Relaxed structures: BNbO4

In BNbO4, one O atom in 16 was replaced by N, F or P. All runs used one cell of 24 atoms, in which the atoms and the lattice relaxed.

BNbO4 (F-43m), relaxed in r2SCAN:
{"group": "F-43m", "cell": {"a": 7.597}, "sites": [["B", "4c", 0.25, 0.25, 0.25], ["Nb", "4a", 0, 0, 0], ["O", "16e", 0.1391, 0.1391, 0.1391]]}

N substituting for O in BNbO4 (F-43m), 1 in 16, spin-polarized, relaxed in r2SCAN:
{"group": "R3m", "cell": {"a": 10.756, "c": 13.157}, "sites": [["B", "3a", 0, 0, 0.7393], ["B", "9b", 0.0041, 0.502, 0.753], ["N", "3a", 0, 0, 0.8535], ["Nb", "3a", 0, 0, 0.9969], ["Nb", "9b", 0.0058, 0.5029, 0.0023], ["O", "9b", 0.0209, 0.5104, 0.8635], ["O", "9b", 0.0942, 0.1885, 0.039], ["O", "9b", 0.148, 0.074, 0.7023], ["O", "18c", 0.0933, 0.4083, 0.0549]]}

N substituting for O in BNbO4 (F-43m), 1 in 16, spin-polarized, relaxed in PBEsol:
{"group": "R3m", "cell": {"a": 10.777, "c": 13.177}, "sites": [["B", "3a", 0, 0, 0.747], ["B", "9b", 0.1669, 0.3338, 0.0838], ["N", "3a", 0, 0, 0.8607], ["Nb", "3a", 0, 0, 0.003], ["Nb", "9b", 0.0015, 0.5008, 0.0003], ["O", "9b", 0.003, 0.5015, 0.8615], ["O", "9b", 0.0941, 0.1883, 0.0449], ["O", "9b", 0.1479, 0.074, 0.7098], ["O", "18c", 0.0937, 0.4089, 0.048]]}

F substituting for O in BNbO4 (F-43m), 1 in 16, spin-polarized, relaxed in r2SCAN:
{"group": "R3m", "cell": {"a": 10.652, "c": 13.106}, "sites": [["B", "3a", 0, 0, 0.3295], ["B", "9b", 0.1734, 0.3468, 0.5687], ["F", "3a", 0, 0, 0.149], ["Nb", "3a", 0, 0, 0.0067], ["Nb", "9b", 0.1757, 0.3513, 0.3242], ["O", "9b", 0.074, 0.1481, 0.3294], ["O", "9b", 0.1871, 0.0936, 0.966], ["O", "9b", 0.1968, 0.3937, 0.4627], ["O", "18c", 0.0196, 0.2633, 0.5936]]}

F substituting for O in BNbO4 (F-43m), 1 in 16, spin-polarized, relaxed in PBEsol:
{"group": "R3m", "cell": {"a": 10.734, "c": 13.311}, "sites": [["B", "3a", 0, 0, 0.3174], ["B", "9b", 0.1706, 0.3413, 0.5723], ["F", "3a", 0, 0, 0.1399], ["Nb", "3a", 0, 0, 0.0001], ["Nb", "9b", 0.1739, 0.3478, 0.3275], ["O", "9b", 0.0737, 0.1474, 0.3182], ["O", "9b", 0.1855, 0.0927, 0.9594], ["O", "9b", 0.1865, 0.3729, 0.4654], ["O", "18c", 0.0197, 0.2618, 0.6024]]}

P substituting for O in BNbO4 (F-43m), 1 in 16, spin-polarized, relaxed in r2SCAN:
24
Lattice="5.2446 5.1852 0.0464 0.0101 0.0545 7.5265 5.3412 -5.2828 -0.0313" pbc="T T T"
Nb 5.16 0.077 0.021
O 8.767 0.195 0.722
O 3.527 -0.077 0.869
O 6.467 0.198 1.295
P 6.222 3.952 1.606
B 7.816 0.106 1.834
B 2.695 -0.186 2.043
O 7.982 -1.172 2.512
O 2.33 1.113 2.556
O 8.081 1.192 2.774
O 3.344 -0.998 3.076
Nb 2.629 2.611 3.594
Nb 2.905 -2.596 3.914
O 4.235 2.416 4.445
O 6.615 -2.515 4.784
O 6.577 2.721 4.895
O 4.273 -2.92 5.113
B 5.236 2.669 5.472
B 5.553 -2.611 5.781
O 4.935 3.957 6.104
O 5.437 -1.345 6.499
O 5.183 1.615 6.474
O 5.873 -3.677 6.729
Nb 10.358 -0.056 7.385

P substituting for O in BNbO4 (F-43m), 1 in 16, spin-polarized, relaxed in PBEsol:
24
Lattice="5.2893 5.2296 0.0438 0.0069 0.0542 7.5531 5.3689 -5.3099 -0.0334" pbc="T T T"
O 8.873 0.104 0.797
O 3.608 -0.03 0.883
O 6.548 0.222 1.212
P 6.359 4.045 1.646
B 7.854 0.121 1.849
B 2.773 -0.135 2.059
O 7.932 -1.123 2.603
O 2.416 1.169 2.571
O 8.106 1.254 2.735
O 3.4 -0.964 3.092
Nb 7.99 -2.651 3.606
Nb 2.89 -2.575 3.875
O 4.237 2.532 4.48
O 6.622 -2.585 4.819
O 6.607 2.761 4.859
O 4.256 -2.905 5.072
B 5.287 2.683 5.479
B 5.524 -2.651 5.782
O 5.035 3.92 6.22
O 5.242 1.559 6.405
O 5.431 -1.393 6.52
O 5.796 -3.733 6.73
Nb 10.444 -0.083 7.452
Nb 5.219 0.118 7.53
